Relaxed structures: Zr2ZnN

The amount of B in Zr2ZnN was varied, by putting it in place of one N atom in cells of 72, 32 and 16 atoms. In each cell the atoms and the lattice relaxed.

Zr2ZnN (P63/mmc), relaxed in r2SCAN (our DFT code):
{"group": "P6_3/mmc", "cell": {"a": 3.28, "c": 13.991}, "sites": [["N", "2a", 0, 0, 0], ["Zn", "2c", "1/3", "2/3", 0.25], ["Zr", "4f", "1/3", "2/3", 0.5884]]}

Zr2ZnN (P63/mmc), relaxed in PBEsol (our DFT code):
{"group": "P6_3/mmc", "cell": {"a": 3.254, "c": 13.884}, "sites": [["N", "2a", 0, 0, 0], ["Zn", "2c", "1/3", "2/3", 0.25], ["Zr", "4f", "1/3", "2/3", 0.5881]]}

Zr2ZnN (P63/mmc), relaxed in LDA (GPAW):
{"group": "P6_3/mmc", "cell": {"a": 3.224, "c": 13.696}, "sites": [["N", "2a", 0, 0, 0], ["Zn", "2c", "1/3", "2/3", 0.25], ["Zr", "4f", "1/3", "2/3", 0.5887]]}

Zr2ZnN (P63/mmc), relaxed in r2SCAN+SOC (our DFT code):
{"group": "P6_3/mmc", "cell": {"a": 3.28, "c": 13.989}, "sites": [["N", "2a", 0, 0, 0], ["Zn", "2c", "1/3", "2/3", 0.25], ["Zr", "4f", "1/3", "2/3", 0.5884]]}

Zr2ZnN (P63/mmc), relaxed in HSE06 (our DFT code):
{"group": "P6_3/mmc", "cell": {"a": 3.27, "c": 14.112}, "sites": [["N", "2a", 0, 0, 0], ["Zn", "2c", "1/3", "2/3", 0.25], ["Zr", "4f", "1/3", "2/3", 0.5865]]}

B substituting for N in Zr2ZnN (P63/mmc), 5.56% B, relaxed in r2SCAN (our DFT code):
{"group": "P-3m1", "cell": {"a": 9.855, "c": 14.032}, "sites": [["B", "1a", 0, 0, 0], ["N", "1b", 0, 0, 0.5], ["N", "2d", "1/3", "2/3", 0.0003], ["N", "2d", "1/3", "2/3", 0.5007], ["N", "6g", 0, 0.3336, 0], ["N", "6h", 0, 0.3325, 0.5], ["Zn", "6i", 0.1122, 0.5561, 0.2497], ["Zn", "6i", 0.1166, 0.2333, 0.2511], ["Zn", "6i", 0.2278, 0.4556, 0.7489], ["Zr", "6i", 0.1104, 0.5552, 0.5883], ["Zr", "6i", 0.1109, 0.2218, 0.5891], ["Zr", "6i", 0.1116, 0.5558, 0.912], ["Zr", "6i", 0.1134, 0.2269, 0.9084], ["Zr", "6i", 0.2221, 0.4442, 0.0875], ["Zr", "6i", 0.2224, 0.4448, 0.4129]]}

B substituting for N in Zr2ZnN (P63/mmc), 5.56% B, relaxed in PBEsol (our DFT code):
{"group": "P-3m1", "cell": {"a": 9.774, "c": 13.924}, "sites": [["B", "1a", 0, 0, 0], ["N", "1b", 0, 0, 0.5], ["N", "2d", "1/3", "2/3", 0.0007], ["N", "2d", "1/3", "2/3", 0.5004], ["N", "6g", 0, 0.3333, 0], ["N", "6h", 0, 0.3326, 0.5], ["Zn", "6i", 0.1114, 0.5557, 0.2496], ["Zn", "6i", 0.1154, 0.2307, 0.2512], ["Zn", "6i", 0.2273, 0.4547, 0.7488], ["Zr", "6i", 0.1104, 0.5552, 0.5879], ["Zr", "6i", 0.111, 0.2219, 0.5887], ["Zr", "6i", 0.1117, 0.5559, 0.9126], ["Zr", "6i", 0.1136, 0.2273, 0.9084], ["Zr", "6i", 0.2219, 0.4438, 0.0874], ["Zr", "6i", 0.2224, 0.4448, 0.4128]]}

B substituting for N in Zr2ZnN (P63/mmc), 5.56% B, relaxed in r2SCAN+SOC (our DFT code):
{"group": "P-3m1", "cell": {"a": 9.855, "c": 14.03}, "sites": [["B", "1a", 0, 0, 0], ["N", "1b", 0, 0, 0.5], ["N", "2d", "1/3", "2/3", 0.0003], ["N", "2d", "1/3", "2/3", 0.5007], ["N", "6g", 0, 0.3336, 0], ["N", "6h", 0, 0.3325, 0.5], ["Zn", "6i", 0.1121, 0.5561, 0.2498], ["Zn", "6i", 0.1168, 0.2336, 0.2511], ["Zn", "6i", 0.2278, 0.4556, 0.7489], ["Zr", "6i", 0.1104, 0.5552, 0.5883], ["Zr", "6i", 0.1109, 0.2218, 0.5892], ["Zr", "6i", 0.1116, 0.5558, 0.912], ["Zr", "6i", 0.1134, 0.2269, 0.9084], ["Zr", "6i", 0.2221, 0.4442, 0.0875], ["Zr", "6i", 0.2224, 0.4448, 0.4129]]}

B substituting for N in Zr2ZnN (P63/mmc), 12.5% B, relaxed in r2SCAN (our DFT code):
{"group": "P-3m1", "cell": {"a": 6.58, "c": 14.097}, "sites": [["B", "1a", 0, 0, 0], ["N", "1b", 0, 0, 0.5], ["N", "3e", 0, 0.5, 0], ["N", "3f", 0, 0.5, 0.5], ["Zn", "2d", "1/3", "2/3", 0.7463], ["Zn", "6i", 0.1759, 0.3518, 0.2511], ["Zr", "2d", "1/3", "2/3", 0.0852], ["Zr", "2d", "1/3", "2/3", 0.4148], ["Zr", "6i", 0.1662, 0.3323, 0.5886], ["Zr", "6i", 0.1694, 0.3387, 0.9088]]}

B substituting for N in Zr2ZnN (P63/mmc), 12.5% B, relaxed in PBEsol (our DFT code):
{"group": "P-3m1", "cell": {"a": 6.524, "c": 13.986}, "sites": [["B", "1a", 0, 0, 0], ["N", "1b", 0, 0, 0.5], ["N", "3e", 0, 0.5, 0], ["N", "3f", 0, 0.5, 0.5], ["Zn", "2d", "1/3", "2/3", 0.7459], ["Zn", "6i", 0.1745, 0.349, 0.251], ["Zr", "2d", "1/3", "2/3", 0.085], ["Zr", "2d", "1/3", "2/3", 0.4146], ["Zr", "6i", 0.166, 0.3319, 0.5883], ["Zr", "6i", 0.1698, 0.3396, 0.9088]]}

B substituting for N in Zr2ZnN (P63/mmc), 12.5% B, relaxed in r2SCAN+SOC (our DFT code):
{"group": "P-3m1", "cell": {"a": 6.581, "c": 14.089}, "sites": [["B", "1a", 0, 0, 0], ["N", "1b", 0, 0, 0.5], ["N", "3e", 0, 0.5, 0], ["N", "3f", 0, 0.5, 0.5], ["Zn", "2d", "1/3", "2/3", 0.7463], ["Zn", "6i", 0.1762, 0.3524, 0.2511], ["Zr", "2d", "1/3", "2/3", 0.0851], ["Zr", "2d", "1/3", "2/3", 0.4148], ["Zr", "6i", 0.1661, 0.3322, 0.5887], ["Zr", "6i", 0.1693, 0.3387, 0.9087]]}

B substituting for N in Zr2ZnN (P63/mmc), 25% B, relaxed in r2SCAN (our DFT code):
16
Lattice="3.3061 0 0 -1.6531 2.8632 0 0 0 28.2743" pbc="T T T"
B 0 0 0
Zr 1.653 0.954 1.362
Zn 0 1.909 3.696
Zr 1.653 0.954 5.942
N 0 0 7.184
Zr 0 1.909 8.41
Zn 1.653 0.954 10.659
Zr 0 1.909 12.909
N 0 0 14.137
Zr 1.653 0.954 15.366
Zn 0 1.909 17.615
Zr 1.653 0.954 19.864
N 0 0 21.09
Zr 0 1.909 22.332
Zn 1.653 0.954 24.578
Zr 0 1.909 26.913

B substituting for N in Zr2ZnN (P63/mmc), 25% B, relaxed in PBEsol (our DFT code):
16
Lattice="3.2755 0 0 -1.6378 2.8367 0 0 0 28.0394" pbc="T T T"
B 0 0 0
Zr 1.638 0.946 1.354
Zn 0 1.891 3.666
Zr 1.638 0.946 5.889
N 0 0 7.118
Zr 0 1.891 8.332
Zn 1.638 0.946 10.567
Zr 0 1.891 12.803
N 0 0 14.02
Zr 1.638 0.946 15.237
Zn 0 1.891 17.473
Zr 1.638 0.946 19.707
N 0 0 20.921
Zr 0 1.891 22.151
Zn 1.638 0.946 24.374
Zr 0 1.891 26.685

B substituting for N in Zr2ZnN (P63/mmc), 25% B, relaxed in LDA (GPAW):
16
Lattice="3.2462 0 0 -1.6231 2.8113 0 0 0 27.6416" pbc="T T T"
B 0 0 0
Zr 1.623 0.937 1.349
Zn 0 1.874 3.614
Zr 1.623 0.937 5.795
N 0 0 7.014
Zr 0 1.874 8.218
Zn 1.623 0.937 10.415
Zr 0 1.874 12.613
N 0 0 13.821
Zr 1.623 0.937 15.029
Zn 0 1.874 17.227
Zr 1.623 0.937 19.424
N 0 0 20.628
Zr 0 1.874 21.847
Zn 1.623 0.937 24.028
Zr 0 1.874 26.292

B substituting for N in Zr2ZnN (P63/mmc), 25% B, relaxed in r2SCAN+SOC (our DFT code):
16
Lattice="3.3062 0 0 -1.6531 2.8633 0 0 0 28.2661" pbc="T T T"
B 0 0 0
Zr 1.653 0.954 1.361
Zn 0 1.909 3.695
Zr 1.653 0.954 5.94
N 0 0 7.182
Zr 0 1.909 8.408
Zn 1.653 0.954 10.656
Zr 0 1.909 12.904
N 0 0 14.133
Zr 1.653 0.954 15.362
Zn 0 1.909 17.61
Zr 1.653 0.954 19.858
N 0 0 21.084
Zr 0 1.909 22.326
Zn 1.653 0.954 24.571
Zr 0 1.909 26.905

B substituting for N in Zr2ZnN (P63/mmc), 25% B, relaxed in HSE06 (our DFT code):
16
Lattice="3.2947 0 0 -1.6473 2.8533 0 0 0 28.6166" pbc="T T T"
B 0 0 0
Zr 1.647 0.951 1.352
Zn 0 1.902 3.752
Zr 1.647 0.951 6.063
N 0 0 7.288
Zr 0 1.902 8.501
Zn 1.647 0.951 10.797
Zr 0 1.902 13.094
N 0 0 14.308
Zr 1.647 0.951 15.523
Zn 0 1.902 17.819
Zr 1.647 0.951 20.115
N 0 0 21.329
Zr 0 1.902 22.553
Zn 1.647 0.951 24.865
Zr 0 1.902 27.265
